LaMn2Pt2As6 (C2/c)

The starting structure is that of SrPt4As6 (C2/c), with the Pt on one of its sites replaced by Mn, and Sr replaced by La.

VASP relaxed the atoms and the lattice in PBE, with PBE PAW potentials (Mn_pv, As, La, Pt), a 520 eV cutoff, Gaussian smearing of 0.1 eV and 5×5×3 k-points along the computed cell's own vectors. The spins are collinear and spin–orbit coupling is left out, so no moment has an orbital part. An atom's moment is the part within a sphere round it, so the atoms' moments needn't add up to the cell's. In a test, such moments on V to Ni lay typically 0.2 to 0.4 μB from measured ordered moments. In a test, a search of spin orders like the one below ended with antiparallel spins for three in four known antiferromagnets, and with parallel ones for seven in eight ferromagnets.

Computing times, on virtual CPUs of a shared Intel Xeon server
Method | k-points | Work | Runs | Total CPU time
PBE (VASP) | 5×5×3 | 1 cell of 22 atoms, relaxed | 10 | 14 h
A total includes any relaxation, mostly from another method's geometry, and further runs for band edges, spin states, other properties or references, whose cells and meshes can differ.

The atoms moved far, or the cell changed much in shape, as it relaxed. So its bonds may not be those of the starting structure. The PBE formation energy is against the pure elements, each relaxed by the same method, and has no fitted corrections. In a test on known compounds, such values lay typically 0.05 eV per atom from measured enthalpies, and over 0.18 in one case of ten. It doesn't show whether the crystal is stable against other compounds.

Property | Method and value
Net spin moment of the 22-atom cell | PBE gives 0.00 μB
Formation energy | PBE gives −0.421 eV/atom
Volume | PBE gives 19.20 Å³ per atom

In PBE the state given has antiparallel spins that cancel, and no gap or one of under 0.1 eV. Its spins started with sizes of 4 μB on Mn. The crystal was first relaxed from a start with parallel spins, and two other patterns of signs were then tried at that geometry. The lower lay 55 meV per atom of Mn below the first state, so it was relaxed in its turn and is the one given. The first had parallel spins, with a net moment of 9.79 μB for this cell. An order that wasn't tried may lie lower. The relaxation kept the symmetry of the atoms and their starting spins. Any distortions of under 0.02 Å were then averaged out.

The crystal is monoclinic (C2/c). Its 22-atom cell in fractional coordinates:
a, b, c = 6.121, 6.121, 11.529 Å; α, β, γ = 98.37°, 98.37°, 86.31°
Mn 0.5429 0.1859 0.7747
Mn 0.8141 0.4571 0.7253
Mn 0.1859 0.5429 0.2747
Mn 0.4571 0.8141 0.2253
As 0.8516 0.786 0.2965
As 0.214 0.1484 0.2035
As 0.1484 0.214 0.7035
As 0.786 0.8516 0.7965
As 0.3585 0.1256 0.9507
As 0.8744 0.6415 0.5493
As 0.6415 0.8744 0.0493
As 0.1256 0.3585 0.4507
As 0.1454 0.6358 0.0711
As 0.3642 0.8546 0.4289
As 0.6358 0.1454 0.5711
As 0.8546 0.3642 0.9289
La 0.2793 0.7207 0.75
La 0.7207 0.2793 0.25
Pt 0.5 0.5 0.5
Pt 0.5 0.5 0
Pt 0 0 0.5
Pt 0 0 0

Spin moments in μB, in the same order of atoms:
PBE: 2.76 −2.76 2.76 −2.76 −0.01 0.01 0.01 −0.01 −0.02 0.02 0.02 −0.02 0.00 0.00 0.00 0.00 0.00 0.00 0.00 0.00 0.00 0.00